Relaxed structures: GeSi2

The amount of Mg in GeSi2 was varied, by putting it in place of one Si atom (site 3 of 8) in cells of 24 and 12 atoms. In each cell the atoms and the lattice relaxed.

GeSi2 (Cm), relaxed in PBE (GPAW):
{"group": "Cm", "cell": {"a": 20.354, "b": 3.919, "c": 6.471, "beta": 90.0}, "sites": [["Ge", "2a", 0.0583, 0.5, 0.435], ["Ge", "2a", 0.277, 0.5, 0.9358], ["Ge", "2a", 0.3866, 0.5, 0.4345], ["Ge", "2a", 0.4448, 0, 0.5691], ["Si", "2a", 0.0564, 0.5, 0.0574], ["Si", "2a", 0.1111, 0, 0.9362], ["Si", "2a", 0.1136, 0, 0.5667], ["Si", "2a", 0.2202, 0, 0.0668], ["Si", "2a", 0.2216, 0, 0.4364], ["Si", "2a", 0.2749, 0.5, 0.5582], ["Si", "2a", 0.3902, 0.5, 0.0593], ["Si", "2a", 0.4453, 0, 0.9446]]}

Mg substituting for Si (site 3 of 8) in GeSi2 (Cm), 6.25% Mg, relaxed in PBE (GPAW):
24
Lattice="-0.0108 3.9334 6.5576 0.0278 3.9012 -6.5383 -10.2831 -1.9809 0.0258" pbc="T T T"
Si -7.92 1.922 -3.718
Si -4.589 3.887 -3.659
Si -5.692 1.922 -2.992
Ge -9.082 0.002 -2.778
Ge -9.058 3.851 -2.773
Ge -2.307 3.908 -2.828
Si -2.25 -0.013 -0.402
Mg -5.87 1.982 -0.44
Si -2.19 3.953 -0.385
Si -5.738 5.864 -0.44
Si -9.166 -0.015 -0.323
Si -9.107 3.889 -0.319
Si -1.145 1.944 0.378
Si -7.985 5.859 0.435
Si -1.071 5.902 0.395
Ge -4.488 -0.102 0.456
Ge -4.444 3.993 0.458
Si -8.205 1.925 0.601
Ge -1.121 1.955 2.825
Ge -1.124 5.882 2.838
Si -8.005 1.946 2.944
Si -4.588 3.918 2.871
Si -5.733 1.96 3.678
Ge -2.316 3.91 3.716

Mg substituting for Si (site 3 of 8) in GeSi2 (Cm), 12.5% Mg, relaxed in PBE (GPAW):
12
Lattice="0.0024 -3.8689 -0.0008 0.0157 0.0013 6.6301 -10.5412 1.9411 -0.0243" pbc="T T T"
Si -1.119 -1.936 0.411
Si -8.417 -1.927 0.482
Ge -4.44 0.005 0.483
Si -8.174 -1.927 2.844
Ge -1.116 -1.932 2.872
Si -4.663 0.005 2.888
Si -5.877 -1.93 3.489
Ge -9.32 0.006 3.783
Ge -2.377 0.001 3.794
Mg -6.018 -1.931 6.086
Si -2.208 -0.001 6.246
Si -9.409 0.008 6.252
